Ge8Se3Te5 (Cm)

The starting structure is that of GeTe (R3m), with 3/8 of the Te replaced by Se in one ordered arrangement.

Method
The geometry is from r2SCAN (VASP, 500 eV cutoff) under symmetry constraints. Single-point runs followed with the hybrid HSE06@PBE (GPAW). Values from PBEsol (GPAW) follow a separate relaxation.

Computing times, on virtual CPUs of a shared AMD EPYC server
Method | k-points | One run
r2SCAN (VASP) | 7×7×1 | not given
r2SCAN (GPAW) | 7×7×1 | 8.1 min on 8 CPUs
PBEsol (GPAW) | 7×7×1 | 2.7 min on 4 CPUs
SCAN (GPAW) | 7×7×1 | 11 min on 2 CPUs
HSE06@PBE (GPAW) | 4×4×1 | 3.7 min on 4 CPUs
One run is the wall time to compute the 16-atom cell from scratch, at fixed geometry with those k-points, plus any analysis of its bands, orbitals and charges, which differs between methods.

Spin-orbit coupling is left out of the properties listed below, though the crystal holds Te.

Properties
Property | r2SCAN | HSE06@PBE | PBEsol
Band gap (eV) | 0.39 | 0.53 | 0.17
Formation energy (eV/atom) | −0.079 | n/a | −0.155
Volume per atom (Å³) | 26.34 | n/a | 24.39
Harmonic-mean electron mass (m_e) | 0.325 | n/a | n/a

In r2SCAN the gap is indirect; the valence edge is mainly Te p and Ge s.

Stability
At 0 K, the machine-learned potential PET-OMAD-S finds no imaginary vibration in a supercell of 64 atoms.

Structure
The crystal is monoclinic (Cm). Its primitive cell in POSCAR format:
Ge8Se3Te5
1.0
-2.0501 3.8404 -0.0682
2.0501 3.8404 -0.0682
0 -1.629 -26.7401
Ge Se Te
8 3 5
Direct
0.9891 0.9891 0.0016
0.6146 0.6146 0.8716
0.2388 0.2388 0.7415
0.863 0.863 0.6114
0.4859 0.4859 0.4952
0.11 0.11 0.3785
0.7354 0.7354 0.2621
0.3634 0.3634 0.1316
0.2377 0.2377 0.5582
0.8624 0.8624 0.4416
0.4861 0.4861 0.3248
0.3493 0.3493 0.9406
0.9741 0.9741 0.8107
0.599 0.599 0.6806
0.0987 0.0987 0.2005
0.7237 0.7237 0.0705